Monoclinic SnTi3S8 from first principles

SnTi3S8 was modelled from SnPt3Se8 (C2/m; itself made from PtSe2 by substitution) by replacing Se by S, then replacing Pt by Ti.

Structure relaxed by r2SCAN+D3(BJ) in a DFT program. Relaxed separately: the hybrid HSE06+D3(BJ) and rVV10.

Computing times, on virtual CPUs of a shared AMD EPYC server
Method | k-points | One run
r2SCAN+D3(BJ) | 8×5×8 | 2.7 min on 1 CPU
rVV10 | 8×5×8 | 92 s on 1 CPU
HSE06+D3(BJ) | 8×5×8 | 2.5 min on 12 CPUs
One run is the wall time to compute the 12-atom cell from scratch, at fixed geometry with those k-points, plus any analysis of its bands, orbitals and charges, which differs between methods.

The formation energy's elemental references include the S8 molecule. HSE06+D3(BJ): In tests on layered crystals, this functional made a layer's own lattice about 1% too small, and put the layers about 3% too close. The density of states is a broadened average over interpolated bands, and can be 20% or more from the value at the Fermi level itself.

data_SnTi3S8
_symmetry_space_group_name_H-M 'C2/m'
_symmetry_Int_Tables_number 12
_cell_length_a 23.777
_cell_length_b 3.474
_cell_length_c 6.059
_cell_angle_alpha 90
_cell_angle_beta 104.26
_cell_angle_gamma 90
loop_
_atom_site_label
_atom_site_fract_x
_atom_site_fract_y
_atom_site_fract_z
S1 0.3094 0 0.6408
S2 0.0638 0 0.3867
S3 0.8096 0 0.1403
S4 0.4378 0 0.0899
Sn1 0 0.5 0.5
Ti1 0 0 0
Ti2 0.2502 0 0.2499

Property | Method and value
Band gap (eV) | r2SCAN+D3(BJ) gives 0.04, HSE06+D3(BJ) gives 0.35, rVV10 gives 0.00
Formation energy (eV/atom) | r2SCAN+D3(BJ) gives −1.293, HSE06+D3(BJ) gives −1.294, rVV10 gives −1.157
Volume per atom (Å³) | r2SCAN+D3(BJ) gives 20.21, HSE06+D3(BJ) gives 19.03, rVV10 gives 20.69
Density of states within 0.4 eV of E_F (states/eV per atom) | rVV10 gives 0.21

The tight-binding model GFN1-xTB disagrees on the density of states within 0.4 eV of E_F, giving 0.78 states/eV per atom.

At 0 K, r2SCAN+D3(BJ) finds it unstable, with imaginary vibration at the zone centre (down to 99i cm⁻¹).